Relaxed structures: Cu2Se

In Cu2Se, every Cu atom was replaced by Ag or In. Each began in the structure of Cu2Se, and the atoms and the lattice relaxed within its symmetry.

In2Se (Pn-3m), unstable to distortion according to a learned potential, relaxed in LDA (VASP):
{"group": "Pn-3m", "origin": 2, "cell": {"a": 6.471}, "sites": [["In", "4c", 0, 0, 0.5], ["Se", "2a", 0.25, 0.25, 0.25]]}
